Relaxed structures: CoFe2O4

Biaxial strain was applied to CoFe2O4 in the (001) plane. Positive strain is tensile. Indices refer to the conventional cell of the ordered crystal (Fd-3m). The atoms and the rest of the lattice relaxed, so that the only stress is the imposed one.

CoFe2O4 (Fd-3m), spin-polarized, relaxed in PBEsol (GPAW):
{"group": "Fd-3m", "origin": 2, "cell": {"a": 8.047}, "sites": [["Co", "8b", 0.125, 0.125, 0.625], ["Fe", "16c", 0, 0, 0], ["O", "32e", 0.0108, 0.0108, 0.2392]]}

CoFe2O4 (Fd-3m), -1% biaxial strain in the (001) plane, spin-polarized, relaxed in PBEsol (GPAW):
{"group": "I4_1/amd", "origin": 2, "cell": {"a": 5.633, "c": 8.158}, "sites": [["Co", "4a", 0, 0.25, 0.875], ["Fe", "8d", 0, 0, 0.5], ["O", "16h", 0, 0.0185, 0.2635]]}

CoFe2O4 (Fd-3m), -2% biaxial strain in the (001) plane, spin-polarized, relaxed in PBEsol (GPAW):
{"group": "I4_1/amd", "origin": 2, "cell": {"a": 5.576, "c": 8.264}, "sites": [["Co", "4a", 0, 0.25, 0.875], ["Fe", "8d", 0, 0, 0.5], ["O", "16h", 0, 0.0156, 0.266]]}

CoFe2O4 (Fd-3m), -3% biaxial strain in the (001) plane, spin-polarized, relaxed in PBEsol (GPAW):
{"group": "I4_1/amd", "origin": 2, "cell": {"a": 5.519, "c": 8.363}, "sites": [["Co", "4a", 0, 0.25, 0.875], ["Fe", "8d", 0, 0, 0.5], ["O", "16h", 0, 0.0127, 0.2682]]}

CoFe2O4 (Fd-3m), -3% biaxial strain in the (001) plane, spin-polarized, relaxed in r2SCAN (VASP) (doubtful):
{"group": "I4_1/amd", "origin": 2, "cell": {"a": 5.791, "c": 8.752}, "sites": [["Co", "4a", 0, 0.25, 0.875], ["Fe", "8d", 0, 0, 0.5], ["O", "16h", 0, 0.0106, 0.2653]]}

CoFe2O4 (Fd-3m), -3% biaxial strain in the (001) plane, other dimensions held, spin-polarized, relaxed in PBEsol (GPAW):
{"group": "I4_1/amd", "origin": 2, "cell": {"a": 5.519, "c": 8.047}, "sites": [["Co", "4a", 0, 0.25, 0.875], ["Fe", "8d", 0, 0, 0.5], ["O", "16h", 0, 0.0157, 0.2638]]}
